Hexagonal Ba2Au6Ge3 from first principles

The starting structure is a calculated one from the Alexandria database (agm003349480).

Structure relaxed by r2SCAN in our DFT code. Relaxed separately: PBEsol (our DFT code) and the machine-learned potential PET-OMAD-S.

Computing times, on virtual CPUs of a shared AMD EPYC server
Method | k-points | One run
r2SCAN (our DFT code) | 5×5×7 | 99 s on 1 CPU
r2SCAN (VASP) | 5×5×7 | not given
PBEsol (our DFT code) | 5×5×7 | 60 s on 1 CPU
r2SCAN+SOC (our DFT code) | 5×5×7 | 1.7 min on 2 CPUs
HSE06 (our DFT code) | 5×5×7 | 70 s on 8 CPUs
PET-OMAD-S | n/a | under 1 s on 1 CPU
One run is the wall time to compute the 11-atom cell from scratch, at fixed geometry with those k-points, plus any analysis of its bands, orbitals and charges, which differs between methods.

The density of states is a broadened average over interpolated bands, and can be 20% or more from the value at the Fermi level itself.

The crystal is hexagonal (P-62m). Its primitive cell in POSCAR format:
Ba2Au6Ge3
1.0
7.9639 0 0
-3.982 6.897 0
0 0 4.6571
Ge Ba Au
3 2 6
Direct
0.3387 0 0.5
0.6613 0.6613 0.5
0 0.3387 0.5
0.3333 0.6667 0
0.6667 0.3333 0
0.2043 0 0
0.7957 0.7957 0
0 0.2043 0
0.6726 0 0.5
0.3274 0.3274 0.5
0 0.6726 0.5

Property | r2SCAN | PBEsol | PET-OMAD-S
Formation energy (eV/atom) | −0.483 | −0.456 | −0.443
Volume per atom (Å³) | 23.25 | 22.30 | 22.29
Bulk modulus (GPa) | n/a | 72 | 77
Density of states within 0.4 eV of E_F (states/eV per atom) | 0.38 | 0.39 | n/a
Shear modulus (GPa) | n/a | 11 | 10
Highest phonon at Γ (cm⁻¹) | n/a | 194 | 197

It has no band gap in r2SCAN. It has none in HSE06 either.

At 0 K, PBEsol finds no imaginary vibration at the zone centre.